Relaxed structures: MgHgTe2

Hydrostatic pressure was applied to MgHgTe2. The atoms and the lattice relaxed at each pressure.

MgHgTe2 (Pmn21), relaxed in r2SCAN+SOC:
{"group": "Pmn2_1", "cell": {"a": 4.618, "b": 9.174, "c": 6.503}, "sites": [["Hg", "2a", 0, 0.6265, 0.9981], ["Mg", "2a", 0, 0.1238, 0.0013], ["Te", "2a", 0, 0.3726, 0.7509], ["Te", "2a", 0, 0.8793, 0.7434]]}

MgHgTe2 (Pmn21), at 1 GPa, relaxed in HSE06:
{"group": "Pmn2_1", "cell": {"a": 4.585, "b": 9.109, "c": 6.455}, "sites": [["Hg", "2a", 0, 0.6272, 0.9979], ["Mg", "2a", 0, 0.1235, 0.0011], ["Te", "2a", 0, 0.3721, 0.7518], ["Te", "2a", 0, 0.8797, 0.7429]]}

MgHgTe2 (Pmn21), at 1 GPa, relaxed in PBEsol:
{"group": "Pmn2_1", "cell": {"a": 4.563, "b": 9.05, "c": 6.411}, "sites": [["Hg", "2a", 0, 0.6273, 0.9986], ["Mg", "2a", 0, 0.1243, 0.0012], ["Te", "2a", 0, 0.3733, 0.7506], ["Te", "2a", 0, 0.8793, 0.7433]]}

MgHgTe2 (Pmn21), at 1 GPa, relaxed in r2SCAN+SOC:
{"group": "Pmn2_1", "cell": {"a": 4.583, "b": 9.096, "c": 6.449}, "sites": [["Hg", "2a", 0, 0.6269, 0.998], ["Mg", "2a", 0, 0.1238, 0.0015], ["Te", "2a", 0, 0.3723, 0.7512], ["Te", "2a", 0, 0.8797, 0.7429]]}

MgHgTe2 (Pmn21), at 2 GPa, relaxed in HSE06:
{"group": "Pmn2_1", "cell": {"a": 4.553, "b": 9.038, "c": 6.406}, "sites": [["Hg", "2a", 0, 0.6276, 0.9979], ["Mg", "2a", 0, 0.1235, 0.0014], ["Te", "2a", 0, 0.3719, 0.7521], ["Te", "2a", 0, 0.8802, 0.7423]]}

MgHgTe2 (Pmn21), at 2 GPa, relaxed in PBEsol:
{"group": "Pmn2_1", "cell": {"a": 4.533, "b": 8.979, "c": 6.361}, "sites": [["Hg", "2a", 0, 0.6286, 0.9987], ["Mg", "2a", 0, 0.1248, 0.0014], ["Te", "2a", 0, 0.3736, 0.751], ["Te", "2a", 0, 0.8804, 0.7426]]}

MgHgTe2 (Pmn21), at 2 GPa, relaxed in r2SCAN:
{"group": "Pmn2_1", "cell": {"a": 4.559, "b": 9.042, "c": 6.411}, "sites": [["Hg", "2a", 0, 0.628, 0.9979], ["Mg", "2a", 0, 0.1235, 0.0018], ["Te", "2a", 0, 0.3717, 0.7526], ["Te", "2a", 0, 0.8809, 0.7415]]}

MgHgTe2 (Pmn21), at 2 GPa, relaxed in r2SCAN+SOC:
{"group": "Pmn2_1", "cell": {"a": 4.552, "b": 9.026, "c": 6.401}, "sites": [["Hg", "2a", 0, 0.6273, 0.998], ["Mg", "2a", 0, 0.1238, 0.0018], ["Te", "2a", 0, 0.3722, 0.7515], ["Te", "2a", 0, 0.8802, 0.7424]]}

MgHgTe2 (Pmn21), at 3 GPa, relaxed in HSE06:
{"group": "Pmn2_1", "cell": {"a": 4.526, "b": 8.974, "c": 6.361}, "sites": [["Hg", "2a", 0, 0.6284, 0.9979], ["Mg", "2a", 0, 0.1237, 0.0016], ["Te", "2a", 0, 0.3719, 0.7525], ["Te", "2a", 0, 0.8808, 0.7417]]}

MgHgTe2 (Pmn21), at 3 GPa, relaxed in PBEsol:
{"group": "Pmn2_1", "cell": {"a": 4.507, "b": 8.914, "c": 6.315}, "sites": [["Hg", "2a", 0, 0.6301, 0.9988], ["Mg", "2a", 0, 0.1256, 0.0017], ["Te", "2a", 0, 0.3742, 0.7514], ["Te", "2a", 0, 0.8817, 0.7417]]}

MgHgTe2 (Pmn21), at 3 GPa, relaxed in r2SCAN:
{"group": "Pmn2_1", "cell": {"a": 4.532, "b": 8.978, "c": 6.365}, "sites": [["Hg", "2a", 0, 0.6295, 0.9981], ["Mg", "2a", 0, 0.1241, 0.0019], ["Te", "2a", 0, 0.3723, 0.753], ["Te", "2a", 0, 0.882, 0.7407]]}

MgHgTe2 (Pmn21), at 3 GPa, relaxed in r2SCAN+SOC:
{"group": "Pmn2_1", "cell": {"a": 4.525, "b": 8.962, "c": 6.356}, "sites": [["Hg", "2a", 0, 0.628, 0.9981], ["Mg", "2a", 0, 0.1239, 0.002], ["Te", "2a", 0, 0.3722, 0.7518], ["Te", "2a", 0, 0.8808, 0.7418]]}

MgHgTe2 (Pmn21), at 4 GPa, relaxed in HSE06 (doubtful: two programs disagree under PBEsol):
{"group": "Pmn2_1", "cell": {"a": 4.501, "b": 8.914, "c": 6.32}, "sites": [["Hg", "2a", 0, 0.6291, 0.9979], ["Mg", "2a", 0, 0.1239, 0.0019], ["Te", "2a", 0, 0.372, 0.7528], ["Te", "2a", 0, 0.8815, 0.7411]]}

MgHgTe2 (Pmn21), at 4 GPa, relaxed in PBEsol (doubtful: two programs disagree under PBEsol):
{"group": "Pmn2_1", "cell": {"a": 4.485, "b": 8.857, "c": 6.267}, "sites": [["Hg", "2a", 0, 0.6353, 0.9998], ["Mg", "2a", 0, 0.1287, 0.0014], ["Te", "2a", 0, 0.3773, 0.7522], ["Te", "2a", 0, 0.8851, 0.7402]]}

MgHgTe2 (Pmn21), at 4 GPa, relaxed in r2SCAN (doubtful: two programs disagree under PBEsol):
{"group": "Pmn2_1", "cell": {"a": 4.509, "b": 8.92, "c": 6.316}, "sites": [["Hg", "2a", 0, 0.636, 0.0001], ["Mg", "2a", 0, 0.1275, 0.0008], ["Te", "2a", 0, 0.3762, 0.7542], ["Te", "2a", 0, 0.8854, 0.7386]]}

MgHgTe2 (Pmn21), at 4 GPa, relaxed in r2SCAN+SOC:
{"group": "Pmn2_1", "cell": {"a": 4.501, "b": 8.903, "c": 6.314}, "sites": [["Hg", "2a", 0, 0.6294, 0.9983], ["Mg", "2a", 0, 0.1245, 0.0022], ["Te", "2a", 0, 0.3727, 0.7522], ["Te", "2a", 0, 0.8818, 0.741]]}
